TaNb3Bi4 (Pmm2)

TaNb3Bi4 was derived from TaNb3P4 (Pmm2; itself made from NbP by substitution) by replacing P by Bi.

Method
We optimised the atoms and lattice with plane-wave PBEsol in Quantum ESPRESSO, keeping the symmetry. For comparison we relaxed it with the machine-learned potential PET-MAD-S 1.6.

Computing times, on virtual CPUs of a shared server
Method | k-points | One run
PBEsol (Quantum ESPRESSO) | 6×6×2 | 4.5 min on 8 CPUs
MS2 (VASP) | 6×6×2 | not given
PET-MAD-S 1.6 | n/a | under 1 s on 1 CPU
One run is the wall time to compute the 8-atom cell from scratch, at fixed geometry with those k-points, plus any analysis of its bands, orbitals and charges, which differs between methods.

Properties
Formation energy (eV/atom): PBEsol gives 0.315, PET-MAD-S 1.6 gives 0.269
Volume per atom (Å³): PBEsol gives 22.45, PET-MAD-S 1.6 gives 22.99
Bulk modulus (GPa): PET-MAD-S 1.6 gives 122

It has no band gap in PBEsol.

Stability
At 0 K, PET-MAD-S 1.6 finds no imaginary vibration in a supercell of 32 atoms. In PBEsol it is unstable against its elements.

Structure
The crystal is orthorhombic (Pmm2). Its primitive cell in POSCAR format:
TaNb3Bi4
1.0
3.8015 0 0
0 3.819 0
0 0 12.373
Bi Nb Ta
4 3 1
Direct
0 0 0.0801
0.5 0 0.3303
0.5 0.5 0.5807
0 0.5 0.8305
0 0 0.502
0.5 0.5 0.003
0.5 0 0.7525
0 0.5 0.2515